CaPbBi2As2O12 (C2)

This crystal was derived from BaSbAsO6 (P312) by replacing Ba by Ca, then replacing Sb by Bi, then replacing 50% of the Ca by Pb in an ordered pattern.

Method
VASP relaxed the cell in r2SCAN, with PBE PAW potentials (O, Ca_sv, As, Pb_d, Bi_d), a 520 eV cutoff, Gaussian smearing of 0.02 eV. That geometry also served for the hybrid HSE06 (VASP).

Computing times, on virtual CPUs of a shared AMD EPYC server
Method | k-points | One run
r2SCAN (VASP) | 4×4×4 | not given
r2SCAN (GPAW) | 4×4×4 | 21 min on 8 CPUs
SCAN (VASP) | 4×4×4 | not given
MS-PBEl (VASP) | 4×4×4 | not given
HSE06 (VASP) | 3×3×3 | not given
One run is the wall time to compute the 18-atom cell from scratch, at fixed geometry with those k-points, plus any analysis of its bands, orbitals and charges, which differs between methods.

Spin-orbit coupling is left out of the properties listed below, though the crystal holds Bi and Pb.

Structure
data_CaPbBi2As2O12
_symmetry_space_group_name_H-M 'C2'
_symmetry_Int_Tables_number 5
_cell_length_a 11.634
_cell_length_b 9.104
_cell_length_c 5.254
_cell_angle_alpha 90
_cell_angle_beta 116.69
_cell_angle_gamma 90
loop_
_atom_site_label
_atom_site_fract_x
_atom_site_fract_y
_atom_site_fract_z
O1 0.1468 0.0196 0.7656
O2 0.1447 0.5166 0.2798
O3 0.1458 0.1799 0.3591
O4 0.3542 0.1755 0.1386
O5 0.1483 0.3085 0.7999
O6 0.1432 0.7999 0.3126
As1 0.2472 0.6666 0.2514
Bi1 0.2483 0.3334 0.2443
Pb1 0 0.9986 0
Ca1 0 0.5015 0.5

Stability
At 0 K, the machine-learned potential MACE-MPA-0 finds no imaginary vibration in a supercell of 36 atoms. Its r2SCAN energy of mixing from CaBiAsO6 and PbBiAsO6 in the P312 structure is +6 meV/atom.

Properties
Band gap (eV): r2SCAN gives 1.38, HSE06 gives 2.08
Formation energy (eV/atom): r2SCAN gives −1.450
Volume per atom (Å³): r2SCAN gives 13.81
Harmonic-mean electron mass (m_e): r2SCAN gives 0.722

In r2SCAN the gap is indirect; the valence edge is mainly O p and Pb s; the conduction edge is mainly O p and Bi s.